Relaxed structures: WS2

Shear strain was applied to WS2 between [11-20] and [1-100]. The strain is the decrease of the right angle between them, in hundredths of a radian. Only the atoms relaxed in the strained cells.

WS2 (P63/mmc), relaxed in HSE06+D3 (VASP):
{"group": "P6_3/mmc", "cell": {"a": 3.143, "c": 12.599}, "sites": [["S", "4f", "1/3", "2/3", 0.6264], ["W", "2c", "1/3", "2/3", 0.25]]}

WS2 (P63/mmc), +1.2% shear strain between [11-20] and [1-100], relaxed in HSE06+D3 (VASP):
{"group": "P2_1/m", "cell": {"a": 3.127, "b": 12.599, "c": 3.143, "beta": 119.48}, "sites": [["S", "4f", 0.3339, 0.1264, 0.6687], ["W", "2e", 0.3327, 0.75, 0.6657]]}

WS2 (P63/mmc), +1.2% shear strain between [11-20] and [1-100], relaxed in rVV10 (our DFT code):
{"group": "P2_1/m", "cell": {"a": 3.197, "b": 12.482, "c": 3.214, "beta": 119.48}, "sites": [["S", "4f", 0.3333, 0.123, 0.6686], ["W", "2e", 0.3333, 0.75, 0.6659]]}

WS2 (P63/mmc), +1.2% shear strain between [11-20] and [1-100], relaxed in r2SCAN+D3(BJ) (our DFT code):
{"group": "P2_1/m", "cell": {"a": 3.151, "b": 12.411, "c": 3.167, "beta": 119.48}, "sites": [["S", "4f", 0.3338, 0.1242, 0.6688], ["W", "2e", 0.3329, 0.75, 0.6657]]}

WS2 (P63/mmc), +2.4% shear strain between [11-20] and [1-100], relaxed in HSE06+D3 (VASP):
{"group": "P2_1/m", "cell": {"a": 3.111, "b": 12.599, "c": 3.144, "beta": 118.97}, "sites": [["S", "4f", 0.3335, 0.1264, 0.6701], ["W", "2e", 0.3331, 0.75, 0.6655]]}

WS2 (P63/mmc), +2.4% shear strain between [11-20] and [1-100], relaxed in rVV10 (our DFT code):
{"group": "P2_1/m", "cell": {"a": 3.18, "b": 12.482, "c": 3.214, "beta": 118.97}, "sites": [["S", "4f", 0.3331, 0.123, 0.6705], ["W", "2e", 0.3334, 0.75, 0.6651]]}

WS2 (P63/mmc), +2.4% shear strain between [11-20] and [1-100], relaxed in r2SCAN+D3(BJ) (our DFT code):
{"group": "P2_1/m", "cell": {"a": 3.134, "b": 12.411, "c": 3.168, "beta": 118.97}, "sites": [["S", "4f", 0.3334, 0.1242, 0.6705], ["W", "2e", 0.3331, 0.75, 0.6651]]}

WS2 (P63/mmc), +3.6% shear strain between [11-20] and [1-100], relaxed in HSE06+D3 (VASP):
{"group": "P2_1/m", "cell": {"a": 3.095, "b": 12.599, "c": 3.144, "beta": 118.44}, "sites": [["S", "4f", 0.333, 0.1264, 0.6715], ["W", "2e", 0.3334, 0.75, 0.6652]]}

WS2 (P63/mmc), +3.6% shear strain between [11-20] and [1-100], relaxed in rVV10 (our DFT code):
{"group": "P2_1/m", "cell": {"a": 3.164, "b": 12.482, "c": 3.214, "beta": 118.44}, "sites": [["S", "4f", 0.3328, 0.123, 0.6723], ["W", "2e", 0.3336, 0.75, 0.6644]]}

WS2 (P63/mmc), +3.6% shear strain between [11-20] and [1-100], relaxed in r2SCAN+D3(BJ) (our DFT code):
{"group": "P2_1/m", "cell": {"a": 3.118, "b": 12.411, "c": 3.168, "beta": 118.44}, "sites": [["S", "4f", 0.333, 0.1243, 0.672], ["W", "2e", 0.3334, 0.75, 0.6646]]}
